Tetragonal CaMgW2O8 from first principles

The starting structure is that of CaWO4 (I4_1/a), with half of the Ca replaced by Mg in one ordered arrangement.

How was it computed?
We optimised the atoms and lattice with plane-wave PBEsol in VASP, keeping the symmetry. For comparison we relaxed it with the machine-learned potential PET-OMAD-S.

Computing times, on virtual CPUs of a shared server
Method | k-points | One run
PBEsol (VASP) | 7×7×7 | 3.9 min on 2 CPUs
PET-OMAD-S | n/a | under 1 s on 1 CPU
One run is the wall time to compute the 12-atom cell from scratch, at fixed geometry with those k-points, plus any analysis of its bands, orbitals and charges, which differs between methods.

A machine-learned potential finds that this structure, once disturbed, distorts and gains at least 45 meV per atom. Spin-orbit coupling is left out of the properties listed below, though the crystal holds W.

Where are the atoms?
The crystal is tetragonal (I-4). Its primitive cell in extended XYZ format, in Å:
12
Lattice="-2.5555 2.5555 5.4363 2.5555 -2.5555 5.4363 2.5555 2.5555 -5.4363" pbc="T T T"
O 1.753 -1.285 4.431
O 0.803 3.841 -1.006
O 0.888 1.304 3.667
O 1.668 1.251 -1.769
O 1.304 -0.888 7.205
O 1.251 3.443 1.769
O 1.27 0.803 1.006
O 1.285 1.753 6.442
Mg 2.555 0 2.718
Ca 0 0 5.436
W 0 2.555 2.718
W 0 0 0

Ca has 8 O at 2.37 to 2.39 Å; Mg has 8 O at 2.29 to 2.32 Å; W has 4 O at 1.80 to 1.81 Å.

What is known of its stability?
At 0 K, PET-OMAD-S finds it unstable against strain.

What does the calculation predict?
Property | PBEsol | PET-OMAD-S
Band gap (eV) | 3.45 | n/a
Formation energy (eV/atom) | −2.531 | n/a
Volume per atom (Å³) | 11.83 | 11.81

In PBEsol the gap is direct; the valence edge is mainly O p; the conduction edge is mainly W d.